Relaxed structures: HfTi3N2

A uniaxial stress strained HfTi3N2 along [010]. Positive strain is tensile. Indices refer to the conventional cell of the ordered crystal (Amm2). On the tetragonal axes of the simpler crystal in which Ti and Hf aren't told apart, [010] is of the type <110>. The atoms and the rest of the lattice relaxed, so that the only stress is the imposed one.

HfTi3N2 (Amm2), -0.5% uniaxial strain along [010], relaxed in PBEsol (VASP):
{"group": "Amm2", "cell": {"a": 3.068, "b": 6.915, "c": 7.217}, "sites": [["Hf", "2a", 0, 0, 0.7065], ["N", "2a", 0, 0, 0.0081], ["N", "2b", 0.5, 0, 0.4887], ["Ti", "2a", 0, 0, 0.2949], ["Ti", "4e", 0.5, 0.201, 0.0009]]}

HfTi3N2 (Amm2), +0.5% uniaxial strain along [010], relaxed in PBEsol (VASP):
{"group": "Amm2", "cell": {"a": 3.062, "b": 6.985, "c": 7.203}, "sites": [["Hf", "2a", 0, 0, 0.7061], ["N", "2a", 0, 0, 0.0081], ["N", "2b", 0.5, 0, 0.4885], ["Ti", "2a", 0, 0, 0.2953], ["Ti", "4e", 0.5, 0.2009, 0.001]]}

HfTi3N2 (Amm2), +1% uniaxial strain along [010], relaxed in PBEsol (VASP):
{"group": "Amm2", "cell": {"a": 3.06, "b": 7.02, "c": 7.196}, "sites": [["Hf", "2a", 0, 0, 0.7059], ["N", "2a", 0, 0, 0.0081], ["N", "2b", 0.5, 0, 0.4885], ["Ti", "2a", 0, 0, 0.2954], ["Ti", "4e", 0.5, 0.2009, 0.0011]]}

HfTi3N2 (Amm2), +1% uniaxial strain along [010], other dimensions held, relaxed in PBEsol (VASP):
{"group": "Amm2", "cell": {"a": 3.065, "b": 7.02, "c": 7.21}, "sites": [["Hf", "2a", 0, 0, 0.7059], ["N", "2a", 0, 0, 0.0081], ["N", "2b", 0.5, 0, 0.4886], ["Ti", "2a", 0, 0, 0.2954], ["Ti", "4e", 0.5, 0.2008, 0.001]]}
